Hexagonal LuThAl6 from first principles

LuThAl6 was derived from ThAl3 (P63/mmc) by replacing 50% of the Th by Lu in an ordered pattern.

Method
Our DFT code relaxed the cell in r2SCAN, with our DFT code's soft PAW datasets, plane waves to 500 eV, Gaussian smearing of 0.1 eV. A copy was also relaxed with PBEsol (our DFT code), the machine-learned potential MACE-MPA-0 and LDA (VASP).

Computing times, on virtual CPUs of a shared Intel Xeon (Granite Rapids) server
Method | k-points | One run
r2SCAN (our DFT code) | 7×7×8 | 99 s on 1 CPU
r2SCAN (VASP) | 7×7×8 | not given
PBEsol (our DFT code) | 7×7×8 | 44 s on 1 CPU
LDA (VASP) | 7×7×8 | not given
r2SCAN+SOC (our DFT code) | 7×7×8 | 2.1 min on 4 CPUs
MACE-MPA-0 | n/a | under 1 s on 1 CPU
One run is the wall time to compute the 8-atom cell from scratch, at fixed geometry with those k-points, plus any analysis of its bands, orbitals and charges, which differs between methods.

The density of states is a broadened average over interpolated bands, and can be 20% or more from the value at the Fermi level itself.

Properties
Property | Method and value
Formation energy (eV/atom) | r2SCAN gives −0.415, PBEsol gives −0.375, MACE-MPA-0 gives −0.378, LDA gives −0.384
Volume per atom (Å³) | r2SCAN gives 20.01, PBEsol gives 19.65, MACE-MPA-0 gives 20.25, LDA gives 19.28
Bulk modulus (GPa) | r2SCAN gives 84, PBEsol gives 85, MACE-MPA-0 gives 85
Density of states within 0.4 eV of E_F (states/eV per atom) | r2SCAN gives 0.29, PBEsol gives 0.34, LDA gives 0.33
Shear modulus (GPa) | r2SCAN gives 50, PBEsol gives 48, MACE-MPA-0 gives 35
Debye temperature from elasticity (K) | r2SCAN gives 354, PBEsol gives 346, MACE-MPA-0 gives 301

It has no band gap in r2SCAN.

Stability
At 0 K, PBEsol finds no imaginary vibration at the zone centre.

Structure
data_LuThAl6
_symmetry_space_group_name_H-M 'P-6m2'
_symmetry_Int_Tables_number 187
_cell_length_a 6.363
_cell_length_b 6.363
_cell_length_c 4.565
_cell_angle_alpha 90
_cell_angle_beta 90
_cell_angle_gamma 120
loop_
_atom_site_label
_atom_site_fract_x
_atom_site_fract_y
_atom_site_fract_z
Al1 0.282 0.141 0
Al2 0.1464 0.2928 0.5
Lu1 0.3333 0.6667 0
Th1 0.6667 0.3333 0.5